Crystal record: TaRu3RhAl3 (Amm2)

TaRu3RhAl3 was modelled from NbRu3RhAl3 (Amm2; itself made from RuAl by substitution) by replacing Nb by Ta.

Structure relaxed by r2SCAN in our DFT code. Relaxed separately: PBEsol (our DFT code) and the machine-learned potential MACE-MPA-0.

Computing times, on virtual CPUs of a shared AMD EPYC server
Method | k-points | One run
r2SCAN (our DFT code) | 8×7×7 | 93 s on 1 CPU
PBEsol (our DFT code) | 8×7×7 | 48 s on 1 CPU
rSCAN (GPAW) | 8×7×7 | not given
OFR2 (VASP) | 8×7×7 | not given
HSE06 (our DFT code) | 7×6×6 | 74 s on 4 CPUs
MACE-MPA-0 | n/a | under 1 s on 1 CPU
One run is the wall time to compute the 8-atom cell from scratch, at fixed geometry with those k-points, plus any analysis of its bands, orbitals and charges, which differs between methods.

The resistivity is only the part that phonons cause in a perfect, ordered crystal, by the Boltzmann equation with harmonic phonons and no thermal expansion. In tests, half of 74 compounds measured 1.1 to 2 times r2SCAN's value, or 1.2 to 2.1 times PBEsol's, in part from their defects. A quarter measured more, carbides often several times as much, and a few about a third less than was computed. Spin-orbit coupling is left out, and can matter with Ta: in tests with Ta, W, Re, Ir and Pt, leaving it out put the resistivity 4 to 36% low. The mean over directions is the inverse of the mean conductivity, and is near a polycrystal's value.

data_TaRu3RhAl3
_symmetry_space_group_name_H-M 'Amm2'
_symmetry_Int_Tables_number 38
_cell_length_a 4.288
_cell_length_b 8.541
_cell_length_c 6.065
_cell_angle_alpha 90
_cell_angle_beta 90
_cell_angle_gamma 90
loop_
_atom_site_label
_atom_site_fract_x
_atom_site_fract_y
_atom_site_fract_z
Al1 0 0.25 0.2505
Al2 0.5 0 0.251
Ta1 0.5 0 0.7447
Ru1 0 0 0.4962
Ru2 0.5 0.2486 0.0003
Rh1 0 0 0.0065

At 0 K, r2SCAN finds no imaginary vibration in a supercell of 96 atoms.

Property | r2SCAN | PBEsol | MACE-MPA-0
Formation energy (eV/atom) | −0.865 | −0.771 | −0.775
Volume per atom (Å³) | 13.88 | 13.76 | 14.24
Resistivity from phonons at 300 K (mean over directions), in μΩ cm | 10.8 | 10.9 | n/a
Bulk modulus (GPa) | n/a | 237 | 242

It has no band gap in r2SCAN. It has none in HSE06 either.